Relaxed structures: Ba2TiTaO6

In Ba2TiTaO6, one O atom in 18 (next to 2 Ti) was replaced by N or F. All runs used one cell of 30 atoms, in which the atoms and the lattice relaxed.

Ba2TiTaO6 (Cmmm), relaxed in PBEsol (Quantum ESPRESSO):
{"group": "Cmmm", "cell": {"a": 8.065, "b": 8.07, "c": 4.035}, "sites": [["Ba", "4f", 0.25, 0.25, 0.5], ["O", "2c", 0, 0.5, 0.5], ["O", "2d", 0, 0, 0.5], ["O", "4g", 0.2487, 0, 0], ["O", "4i", 0, 0.2487, 0], ["Ta", "2a", 0, 0, 0], ["Ti", "2b", 0, 0.5, 0]]}

N substituting for O (next to 2 Ti) in Ba2TiTaO6 (Cmmm), 1 in 18, relaxed in PBEsol (Quantum ESPRESSO):
{"group": "C2/m", "cell": {"a": 11.436, "b": 8.076, "c": 9.033, "beta": 108.27}, "sites": [["Ba", "4e", 0.25, 0.25, 0], ["Ba", "8j", 0.0846, 0.2526, 0.3321], ["N", "2c", 0, 0, 0.5], ["O", "2d", 0, 0.5, 0.5], ["O", "4g", 0, 0.2473, 0], ["O", "4i", 0.083, 0, 0.8356], ["O", "4i", 0.0843, 0.5, 0.8316], ["O", "4i", 0.1616, 0.5, 0.1605], ["O", "4i", 0.1665, 0, 0.1666], ["O", "4i", 0.2487, 0.5, 0.5013], ["O", "8j", 0.1668, 0.2526, 0.6671], ["Ta", "2a", 0, 0, 0], ["Ta", "4i", 0.1668, 0.5, 0.6665], ["Ti", "2b", 0, 0.5, 0], ["Ti", "4i", 0.1571, 0, 0.6582]]}

F substituting for O (next to 2 Ti) in Ba2TiTaO6 (Cmmm), 1 in 18, relaxed in PBEsol (Quantum ESPRESSO):
{"group": "C2/m", "cell": {"a": 11.457, "b": 8.056, "c": 9.033, "beta": 107.96}, "sites": [["Ba", "4e", 0.25, 0.25, 0], ["Ba", "8j", 0.0826, 0.2513, 0.3312], ["F", "2c", 0, 0, 0.5], ["O", "2d", 0, 0.5, 0.5], ["O", "4g", 0, 0.2494, 0], ["O", "4i", 0.0838, 0.5, 0.8323], ["O", "4i", 0.0839, 0, 0.8332], ["O", "4i", 0.1653, 0.5, 0.1665], ["O", "4i", 0.1664, 0, 0.1676], ["O", "4i", 0.2499, 0, 0.5015], ["O", "8j", 0.1672, 0.2493, 0.6665], ["Ta", "2a", 0, 0, 0], ["Ta", "4i", 0.1668, 0.5, 0.6666], ["Ti", "2b", 0, 0.5, 0], ["Ti", "4i", 0.1805, 0, 0.6793]]}
